Relaxed structures: BeAlB

In BeAlB, every Al atom was replaced by Si, Zn or Ga. Each began in the structure of BeAlB, and the atoms and the lattice relaxed within its symmetry.

BeAlB (F-43m), relaxed in r2SCAN (our DFT code):
{"group": "F-43m", "cell": {"a": 4.95}, "sites": [["Al", "4b", 0, 0, 0.5], ["B", "4c", 0.25, 0.25, 0.25], ["Be", "4a", 0, 0, 0]]}

BeAlB (F-43m), relaxed in vdW-DF2 (VASP):
{"group": "F-43m", "cell": {"a": 4.978}, "sites": [["Al", "4b", 0, 0, 0.5], ["B", "4c", 0.25, 0.25, 0.25], ["Be", "4a", 0, 0, 0]]}

BeAlB (F-43m), relaxed in AM05 (VASP):
{"group": "F-43m", "cell": {"a": 4.943}, "sites": [["Al", "4b", 0, 0, 0.5], ["B", "4c", 0.25, 0.25, 0.25], ["Be", "4a", 0, 0, 0]]}

BeAlB (F-43m), relaxed in r2SCAN+SOC (our DFT code):
{"group": "F-43m", "cell": {"a": 4.95}, "sites": [["Al", "4b", 0, 0, 0.5], ["B", "4c", 0.25, 0.25, 0.25], ["Be", "4a", 0, 0, 0]]}

BeAlB (F-43m), relaxed in HSE06 (our DFT code):
{"group": "F-43m", "cell": {"a": 4.941}, "sites": [["Al", "4b", 0, 0, 0.5], ["B", "4c", 0.25, 0.25, 0.25], ["Be", "4a", 0, 0, 0]]}

BeAlB (F-43m), relaxed in HISS (our DFT code):
{"group": "F-43m", "cell": {"a": 4.924}, "sites": [["Al", "4b", 0, 0, 0.5], ["B", "4c", 0.25, 0.25, 0.25], ["Be", "4a", 0, 0, 0]]}

BeSiB (F-43m), unstable to distortion according to a learned potential, relaxed in r2SCAN (our DFT code):
{"group": "F-43m", "cell": {"a": 4.896}, "sites": [["B", "4c", 0.25, 0.25, 0.25], ["Be", "4a", 0, 0, 0], ["Si", "4b", 0, 0, 0.5]]}

BeSiB (F-43m), unstable to distortion according to a learned potential, relaxed in PBEsol (our DFT code):
{"group": "F-43m", "cell": {"a": 4.884}, "sites": [["B", "4c", 0.25, 0.25, 0.25], ["Be", "4a", 0, 0, 0], ["Si", "4b", 0, 0, 0.5]]}

BeSiB (F-43m), unstable to distortion according to a learned potential, relaxed in vdW-DF2 (VASP):
{"group": "F-43m", "cell": {"a": 4.961}, "sites": [["B", "4c", 0.25, 0.25, 0.25], ["Be", "4a", 0, 0, 0], ["Si", "4b", 0, 0, 0.5]]}

BeSiB (F-43m), unstable to distortion according to a learned potential, relaxed in AM05 (VASP):
{"group": "F-43m", "cell": {"a": 4.879}, "sites": [["B", "4c", 0.25, 0.25, 0.25], ["Be", "4a", 0, 0, 0], ["Si", "4b", 0, 0, 0.5]]}

BeSiB (F-43m), unstable to distortion according to a learned potential, relaxed in r2SCAN+SOC (our DFT code):
{"group": "F-43m", "cell": {"a": 4.896}, "sites": [["B", "4c", 0.25, 0.25, 0.25], ["Be", "4a", 0, 0, 0], ["Si", "4b", 0, 0, 0.5]]}

BeSiB (F-43m), unstable to distortion according to a learned potential, relaxed in HSE06 (our DFT code):
{"group": "F-43m", "cell": {"a": 4.885}, "sites": [["B", "4c", 0.25, 0.25, 0.25], ["Be", "4a", 0, 0, 0], ["Si", "4b", 0, 0, 0.5]]}

BeSiB (F-43m), unstable to distortion according to a learned potential, relaxed in HISS (our DFT code):
{"group": "F-43m", "cell": {"a": 4.868}, "sites": [["B", "4c", 0.25, 0.25, 0.25], ["Be", "4a", 0, 0, 0], ["Si", "4b", 0, 0, 0.5]]}

BeZnB (F-43m), relaxed in PBEsol (our DFT code):
{"group": "F-43m", "cell": {"a": 4.913}, "sites": [["B", "4c", 0.25, 0.25, 0.25], ["Be", "4a", 0, 0, 0], ["Zn", "4b", 0, 0, 0.5]]}

BeZnB (F-43m), relaxed in vdW-DF2 (VASP):
{"group": "F-43m", "cell": {"a": 5.031}, "sites": [["B", "4c", 0.25, 0.25, 0.25], ["Be", "4a", 0, 0, 0], ["Zn", "4b", 0, 0, 0.5]]}

BeZnB (F-43m), relaxed in AM05 (VASP):
{"group": "F-43m", "cell": {"a": 4.915}, "sites": [["B", "4c", 0.25, 0.25, 0.25], ["Be", "4a", 0, 0, 0], ["Zn", "4b", 0, 0, 0.5]]}

BeZnB (F-43m), relaxed in r2SCAN+SOC (our DFT code):
{"group": "F-43m", "cell": {"a": 4.936}, "sites": [["B", "4c", 0.25, 0.25, 0.25], ["Be", "4a", 0, 0, 0], ["Zn", "4b", 0, 0, 0.5]]}

BeZnB (F-43m), relaxed in HSE06 (our DFT code):
{"group": "F-43m", "cell": {"a": 4.96}, "sites": [["B", "4c", 0.25, 0.25, 0.25], ["Be", "4a", 0, 0, 0], ["Zn", "4b", 0, 0, 0.5]]}

BeZnB (F-43m), relaxed in HISS (our DFT code):
{"group": "F-43m", "cell": {"a": 4.946}, "sites": [["B", "4c", 0.25, 0.25, 0.25], ["Be", "4a", 0, 0, 0], ["Zn", "4b", 0, 0, 0.5]]}

BeGaB (F-43m), relaxed in PBEsol (our DFT code):
{"group": "F-43m", "cell": {"a": 4.962}, "sites": [["B", "4c", 0.25, 0.25, 0.25], ["Be", "4a", 0, 0, 0], ["Ga", "4b", 0, 0, 0.5]]}

BeGaB (F-43m), relaxed in vdW-DF2 (VASP):
{"group": "F-43m", "cell": {"a": 5.063}, "sites": [["B", "4c", 0.25, 0.25, 0.25], ["Be", "4a", 0, 0, 0], ["Ga", "4b", 0, 0, 0.5]]}

BeGaB (F-43m), relaxed in AM05 (VASP):
{"group": "F-43m", "cell": {"a": 4.959}, "sites": [["B", "4c", 0.25, 0.25, 0.25], ["Be", "4a", 0, 0, 0], ["Ga", "4b", 0, 0, 0.5]]}

BeGaB (F-43m), relaxed in r2SCAN+SOC (our DFT code):
{"group": "F-43m", "cell": {"a": 4.976}, "sites": [["B", "4c", 0.25, 0.25, 0.25], ["Be", "4a", 0, 0, 0], ["Ga", "4b", 0, 0, 0.5]]}

BeGaB (F-43m), relaxed in HSE06 (our DFT code):
{"group": "F-43m", "cell": {"a": 4.977}, "sites": [["B", "4c", 0.25, 0.25, 0.25], ["Be", "4a", 0, 0, 0], ["Ga", "4b", 0, 0, 0.5]]}

BeGaB (F-43m), relaxed in HISS (our DFT code):
{"group": "F-43m", "cell": {"a": 4.955}, "sites": [["B", "4c", 0.25, 0.25, 0.25], ["Be", "4a", 0, 0, 0], ["Ga", "4b", 0, 0, 0.5]]}

BeSiB (F-43m), held on the lattice of BeAlB, relaxed in r2SCAN (our DFT code):
{"group": "F-43m", "cell": {"a": 4.95}, "sites": [["B", "4c", 0.25, 0.25, 0.25], ["Be", "4a", 0, 0, 0], ["Si", "4b", 0, 0, 0.5]]}

BeSiB (F-43m), held on the lattice of BeAlB, relaxed in PBEsol (our DFT code):
{"group": "F-43m", "cell": {"a": 4.942}, "sites": [["B", "4c", 0.25, 0.25, 0.25], ["Be", "4a", 0, 0, 0], ["Si", "4b", 0, 0, 0.5]]}

BeSiB (F-43m), held on the lattice of BeAlB, relaxed in vdW-DF2 (VASP):
{"group": "F-43m", "cell": {"a": 4.978}, "sites": [["B", "4c", 0.25, 0.25, 0.25], ["Be", "4a", 0, 0, 0], ["Si", "4b", 0, 0, 0.5]]}

BeSiB (F-43m), held on the lattice of BeAlB, relaxed in AM05 (VASP):
{"group": "F-43m", "cell": {"a": 4.943}, "sites": [["B", "4c", 0.25, 0.25, 0.25], ["Be", "4a", 0, 0, 0], ["Si", "4b", 0, 0, 0.5]]}

BeSiB (F-43m), held on the lattice of BeAlB, relaxed in r2SCAN+SOC (our DFT code):
{"group": "F-43m", "cell": {"a": 4.95}, "sites": [["B", "4c", 0.25, 0.25, 0.25], ["Be", "4a", 0, 0, 0], ["Si", "4b", 0, 0, 0.5]]}

BeSiB (F-43m), held on the lattice of BeAlB, relaxed in HSE06 (our DFT code):
{"group": "F-43m", "cell": {"a": 4.941}, "sites": [["B", "4c", 0.25, 0.25, 0.25], ["Be", "4a", 0, 0, 0], ["Si", "4b", 0, 0, 0.5]]}

BeSiB (F-43m), held on the lattice of BeAlB, relaxed in HISS (our DFT code):
{"group": "F-43m", "cell": {"a": 4.924}, "sites": [["B", "4c", 0.25, 0.25, 0.25], ["Be", "4a", 0, 0, 0], ["Si", "4b", 0, 0, 0.5]]}
